Relaxed structures: TaWO4

Films of TaWO4 with (010) faces were cut to different thicknesses. Each has the bulk's composition, and bare surfaces. Indices refer to the conventional cell of the ordered crystal (Cmmm). On the tetragonal axes of the simpler crystal in which W and Ta aren't told apart, (010) is of the type {110}. The in-plane lattice was held at the bulk's, and all atoms relaxed.

The (010) surface of TaWO4 (Cmmm), 3.6 Å film, relaxed in PBE (Quantum ESPRESSO):
6
Lattice="2.7849 0 0 0 7.0427 0 0 0 16.0448" pbc="T T F"
O 0 0 6.701
W 1.392 0 8.022
O 1.392 2.031 8.022
Ta 0 3.521 8.022
O 1.392 5.011 8.022
O 0 0 9.344

The (010) surface of TaWO4 (Cmmm), 7.1 Å film, relaxed in PBE (Quantum ESPRESSO):
12
Lattice="2.7849 0 0 0 7.0427 0 0 0 19.5973" pbc="T T F"
O 0 0 6.307
W 1.392 0 7.675
O 1.392 2.053 7.93
O 1.392 4.99 7.93
Ta 0 3.521 8.395
O 0 0 9.329
O 0 3.521 10.269
Ta 0 0 11.202
O 1.392 1.468 11.667
O 1.392 5.574 11.667
W 1.392 3.521 11.922
O 0 3.521 13.291

The (010) surface of TaWO4 (Cmmm), 10.7 Å film, relaxed in PBE (Quantum ESPRESSO):
18
Lattice="2.7849 0 0 0 7.0427 0 0 0 23.1499" pbc="T T F"
O 0 0 6.569
W 1.392 0 7.935
O 1.392 2.023 7.922
O 1.392 5.02 7.922
Ta 0 3.521 8.17
O 0 0 9.493
O 0 3.521 10.048
Ta 0 0 11.575
O 1.392 1.531 11.575
W 1.392 3.521 11.575
O 1.392 5.512 11.575
O 0 3.521 13.102
O 0 0 13.657
Ta 0 3.521 14.98
W 1.392 0 15.215
O 1.392 2.023 15.228
O 1.392 5.02 15.228
O 0 0 16.581

The (010) surface of TaWO4 (Cmmm), 14.2 Å film, relaxed in PBE (Quantum ESPRESSO):
24
Lattice="2.7849 0 0 0 7.0427 0 0 0 26.7024" pbc="T T F"
O 0 0 6.433
W 1.392 0 7.796
O 1.392 2.047 7.907
O 1.392 4.996 7.907
Ta 0 3.521 8.298
O 0 0 9.367
O 0 3.521 10.155
Ta 0 0 11.375
O 1.392 1.542 11.506
O 1.392 5.5 11.506
W 1.392 3.521 11.771
O 0 3.521 13.246
O 0 0 13.457
W 1.392 0 14.932
O 1.392 1.979 15.196
O 1.392 5.064 15.196
Ta 0 3.521 15.327
O 0 0 16.547
O 0 3.521 17.335
Ta 0 0 18.404
O 1.392 1.474 18.795
O 1.392 5.568 18.795
W 1.392 3.521 18.907
O 0 3.521 20.269
